Relaxed structures: PtPbBi6I12

In PtPbBi6I12, one I atom in 24 (2-fold site) was replaced by Cl or Se. All runs used one cell of 40 atoms, in which the atoms and the lattice relaxed.

PtPbBi6I12 (R-3), relaxed in r2SCAN+D3(BJ):
{"group": "R-3", "cell": {"a": 16.006, "c": 11.044}, "sites": [["Bi", "18f", 0.0547, 0.8946, 0.3598], ["I", "18f", 0.0334, 0.4288, 0.1717], ["I", "18f", 0.0618, 0.876, 0.8295], ["Pb", "3a", 0, 0, 0], ["Pt", "3b", 0, 0, 0.5]]}

PtPbBi6I12 (R-3), relaxed in rVV10:
{"group": "R-3", "cell": {"a": 16.006, "c": 11.081}, "sites": [["Bi", "18f", 0.0577, 0.8943, 0.3576], ["I", "18f", 0.0289, 0.4236, 0.1743], ["I", "18f", 0.0645, 0.8739, 0.8324], ["Pb", "3a", 0, 0, 0], ["Pt", "3b", 0, 0, 0.5]]}

Cl substituting for I (2-fold site) in PtPbBi6I12 (R-3), 1 in 24, relaxed in r2SCAN+D3(BJ):
40
Lattice="7.9467 -4.6378 7.3274 -8.001 -4.6175 7.3987 0.0447 -9.2095 -7.3345" pbc="T T T"
Bi 1.755 -10.667 -3.361
Bi -2.079 -9.941 -3.372
Bi 0.514 -6.971 -3.305
I -2.864 -12.492 -1.784
I 4.338 -10.046 -1.766
Pt 0.04 -9.21 -1.808
I -1.304 -5.034 -1.715
Bi -0.382 -11.44 -0.278
Bi 2.155 -8.456 -0.252
Bi -1.682 -7.748 -0.264
Pb -7.923 -13.799 0.067
I 2.012 -10.933 1.802
I -2.47 -10.078 1.796
I 0.518 -6.652 1.844
I -1.419 -14.307 1.895
I 6.09 -12.072 1.922
I 5.076 -7.929 1.908
I -3.693 -5.461 1.916
I -0.504 -2.548 1.87
I -5.45 -12.957 1.978
Pb -0.002 -9.245 3.69
I 3.684 -12.953 5.441
I 0.487 -15.878 5.478
I -2.034 -7.563 5.541
I -5.999 -6.313 5.521
I 5.493 -5.467 5.461
I 1.394 -4.163 5.455
I -0.525 -11.831 5.554
Cl -5.298 -10.831 5.632
I 2.464 -8.395 5.581
Bi -2.189 -10.027 7.635
Bi 0.347 -7.038 7.631
Bi 1.669 -10.717 7.651
I -4.36 -8.396 9.124
I 2.83 -5.947 9.126
I 1.389 -13.397 9.182
Pt -0.064 -9.253 9.183
Bi 2.064 -8.487 10.728
Bi -1.78 -7.789 10.732
Bi -0.442 -11.456 10.762

Cl substituting for I (2-fold site) in PtPbBi6I12 (R-3), 1 in 24, relaxed in rVV10:
40
Lattice="7.9389 -4.6403 7.3418 -8.0106 -4.6212 7.4314 0.0524 -9.2056 -7.3517" pbc="T T T"
Bi 1.806 -10.674 -3.393
Bi -2.105 -9.978 -3.402
Bi 0.513 -6.917 -3.324
I -2.885 -12.565 -1.759
Pt 0.044 -9.208 -1.808
I 4.415 -10.04 -1.739
I -1.35 -4.969 -1.688
Bi -0.357 -11.486 -0.251
Bi 2.186 -8.418 -0.22
Bi -1.73 -7.74 -0.238
Pb -7.922 -13.798 0.084
I 2.077 -10.96 1.843
I -2.524 -10.117 1.831
I -0.506 -2.616 1.842
I -1.476 -14.248 1.931
I 6.041 -12.037 1.904
I 5.05 -7.998 1.946
I 0.51 -6.588 1.889
I -5.398 -12.916 1.974
I -3.623 -5.446 1.95
Pb -0.003 -9.249 3.704
I 3.599 -12.969 5.429
I 1.437 -4.23 5.44
I 0.473 -15.818 5.533
I -0.532 -11.901 5.538
I -2.114 -7.552 5.518
I 5.432 -5.504 5.504
I 2.514 -8.359 5.572
I -5.942 -6.34 5.584
Cl -5.26 -10.753 5.665
Bi 1.702 -10.729 7.649
Bi -2.243 -10.075 7.627
Bi 0.306 -6.998 7.623
I -4.454 -8.408 9.12
I 2.835 -5.873 9.124
I 1.44 -13.458 9.198
Pt -0.085 -9.258 9.207
Bi -0.43 -11.501 10.824
Bi 2.074 -8.451 10.779
Bi -1.85 -7.79 10.787

Se substituting for I (2-fold site) in PtPbBi6I12 (R-3), 1 in 24, relaxed in r2SCAN+D3(BJ):
40
Lattice="7.9016 -4.6484 7.3139 -7.9336 -4.5676 7.3992 0.0858 -9.2062 -7.3504" pbc="T T T"
Pb 0.073 -9.16 -7.292
Bi -2.055 -9.853 -3.381
Bi 1.797 -10.689 -3.35
Bi 0.789 -6.859 -3.195
I -2.885 -12.42 -1.812
I 4.366 -10.175 -1.757
Pt 0.104 -9.16 -1.826
I -1.246 -4.98 -1.749
Bi 2.307 -8.289 -0.38
Bi -0.368 -11.399 -0.311
Bi -1.619 -7.664 -0.302
I 6.038 -12.112 1.847
I 1.929 -11.056 1.837
I -2.461 -10.021 1.75
I 0.572 -6.648 1.831
I -1.26 -14.245 1.856
I 4.946 -7.906 1.894
I -3.661 -5.544 1.935
I -0.558 -2.535 1.907
I -5.331 -12.965 1.955
Pb 0.041 -9.271 3.617
I 0.593 -15.863 5.44
I 3.686 -12.887 5.416
I 5.429 -5.452 5.42
I -5.981 -6.318 5.507
I 1.31 -4.187 5.473
I -0.57 -11.803 5.565
Se -4.98 -10.663 5.624
I 2.492 -8.434 5.565
I -1.988 -7.526 5.55
Bi 1.653 -10.736 7.629
Bi -2.205 -9.968 7.617
Bi 0.402 -7.031 7.611
I 1.287 -13.427 9.141
I -4.316 -8.277 9.112
I 2.936 -6.017 9.113
Pt -0.045 -9.234 9.17
Bi 2.107 -8.514 10.723
Bi -1.732 -7.724 10.716
Bi -0.461 -11.424 10.754

Se substituting for I (2-fold site) in PtPbBi6I12 (R-3), 1 in 24, relaxed in rVV10:
40
Lattice="7.9238 -4.6497 7.3404 -7.9572 -4.5868 7.416 0.0709 -9.2245 -7.3708" pbc="T T T"
Pb 0.061 -9.179 -7.316
Bi 1.83 -10.721 -3.382
Bi -2.1 -9.911 -3.417
Bi 0.768 -6.833 -3.229
I -2.925 -12.519 -1.791
Pt 0.089 -9.182 -1.831
I 4.423 -10.193 -1.725
I -1.323 -4.945 -1.74
Bi 2.317 -8.262 -0.351
Bi -0.36 -11.466 -0.285
Bi -1.686 -7.682 -0.28
I -2.526 -10.079 1.794
I -1.319 -14.217 1.893
I -5.309 -12.971 1.922
I 6.006 -12.088 1.853
I 1.995 -11.096 1.856
I 4.937 -7.973 1.932
I 0.542 -6.595 1.87
I -0.549 -2.607 1.879
I -3.613 -5.555 1.963
Pb 0.04 -9.287 3.631
I 3.608 -12.935 5.42
I 0.57 -15.833 5.491
I -0.569 -11.89 5.546
I 2.547 -8.41 5.548
I -2.052 -7.518 5.521
I 5.392 -5.489 5.476
I 1.359 -4.258 5.458
Se -4.977 -10.617 5.627
I -5.947 -6.369 5.56
Bi 1.696 -10.762 7.624
Bi -2.246 -10.022 7.606
Bi 0.38 -7.004 7.607
I 1.329 -13.507 9.137
I -4.396 -8.297 9.11
I 2.966 -5.971 9.115
Pt -0.052 -9.252 9.194
Bi -0.449 -11.487 10.81
Bi 2.132 -8.5 10.782
Bi -1.787 -7.733 10.773
